Computed properties of Ta2CrMo2Fe (C2/m)

Ta2CrMo2Fe was modelled from Nb2Cr3Fe (R-3m) by replacing Nb by Ta, then replacing 66.7% of the Cr by Mo in an ordered pattern.

We optimised the atoms and lattice with plane-wave PBEsol in GPAW, keeping the symmetry. We then ran MS1 (VASP) on the result. For comparison we relaxed it with the machine-learned potential SevenNet-0 and r2SCAN (VASP).

Computing times, on virtual CPUs of a shared AMD EPYC server
Method | k-points | One run
PBEsol (GPAW) | 10×10×10 | 7.3 min on 8 CPUs
MS1 (VASP) | 10×10×10 | not given
r2SCAN (VASP) | 10×10×10 | not given
SevenNet-0 | n/a | under 1 s on 1 CPU
PBEsol+DMFT (w2dynamics) | 8×8×8 | not given
One run is the wall time to compute the 6-atom cell from scratch, at fixed geometry with those k-points, plus any analysis of its bands, orbitals and charges, which differs between methods. DMFT's k-points and times are for primitive cells, which can have fewer atoms, and one run covers its bands and all the iterations of its loop.

MS1 is a meta-GGA “made simple”, with one fitted parameter. The density of states is a broadened average over interpolated bands, and can be 20% or more from the value at the Fermi level itself. The spins were started parallel, and another order may lie lower.

data_Ta2CrMo2Fe
_symmetry_space_group_name_H-M 'C2/m'
_symmetry_Int_Tables_number 12
_cell_length_a 8.531
_cell_length_b 5.042
_cell_length_c 5.036
_cell_angle_alpha 90
_cell_angle_beta 124.54
_cell_angle_gamma 90
loop_
_atom_site_label
_atom_site_fract_x
_atom_site_fract_y
_atom_site_fract_z
Cr1 0 0 0.5
Mo1 0.25 0.25 0.5
Fe1 0 0 0
Ta1 0.3728 0 0.1219

Property | Method and value
Formation energy (eV/atom) | PBEsol gives −0.021, SevenNet-0 gives −0.154
Spin moment per atom (μB) | PBEsol gives 0.35, MS1 gives 0.52, r2SCAN gives 0.61
Volume per atom (Å³) | PBEsol gives 14.87, SevenNet-0 gives 15.21
Bulk modulus (GPa) | SevenNet-0 gives 206
Density of states within 0.4 eV of E_F (states/eV per atom) | PBEsol gives 1.12, MS1 gives 0.86, r2SCAN gives 0.71

It has no band gap in PBEsol, and the states at the Fermi level are mainly Fe d, Ta d, Mo d and Cr d. Dynamical mean-field theory (PBEsol+DMFT in w2dynamics; U = 4.5 eV and J = 0.7 eV on Cr d; U = 6.6 eV and J = 0.82 eV on Fe d; U = 3.2 eV and J = 0.53 eV on Mo d) describes the paramagnet at 600 K. Such results depend on U and J. The paramagnet is a metal whose quasiparticles are damped, so its mass enhancement is rough. It has a mass enhancement of 1.4 and unscreened d moments of up to 0.9 μB.

At 0 K, SevenNet-0 finds no imaginary vibration in a supercell of 48 atoms. Its PBEsol energy of mixing from Ta2Cr3Fe and Ta2Mo3Fe in the R-3m structure is +15 meV/atom.